NbSiGeC (R3m)

NbSiGeC was built from SnSiGe2 (R3m; itself made from SiGe by substitution) by replacing 50% of the Ge by C in an ordered pattern, then replacing Sn by Nb.

PBE: plane-wave DFT (Quantum ESPRESSO), gave the structure
PET-OMAD-S: machine-learned potential, relaxed for itself
LAK: meta-GGA DFT (VASP), at the PBE geometry

Computing times, on virtual CPUs of a shared server
Method | k-points | One run
PBE (Quantum ESPRESSO) | 11×11×11 | 4.2 min on 8 CPUs
LAK (VASP) | 11×11×11 | not given
PET-OMAD-S | n/a | under 1 s on 1 CPU
One run is the wall time to compute the 4-atom cell from scratch, at fixed geometry with those k-points, plus any analysis of its bands, orbitals and charges, which differs between methods.

A machine-learned potential finds that this structure, once disturbed, distorts and gains at least 67 meV per atom. The density of states is a broadened average over interpolated bands, and can be 20% or more from the value at the Fermi level itself. The formation energy's elemental references include diamond-cubic C. The Fermi velocity is from interpolated bands, which at times puts it 10 to 20% too low.

Trigonal, R3m (No. 160, hexagonal axes), with a = 3.499 Å, c = 19.351 Å
Si 3a (0, 0, 0.9779)
C 3a (0, 0, 0.8813)
Ge 3a (0, 0, 0.3779)
Nb 3a (0, 0, 0.5129)

Formation energy (eV/atom): PBE gives 0.295, PET-OMAD-S gives 0.284
Volume per atom (Å³): PBE gives 17.10, PET-OMAD-S gives 16.69
Density of states at E_F (states/eV per atom): PBE gives 0.58, LAK gives 0.45
Mean Fermi velocity (10⁵ m/s): PBE gives 4.5, LAK gives 5.0

It has no band gap in PBE, and the states at the Fermi level are mainly Nb d.

At 0 K, PET-OMAD-S finds a vibration that is very soft or unstable. In PBE it is unstable against its elements.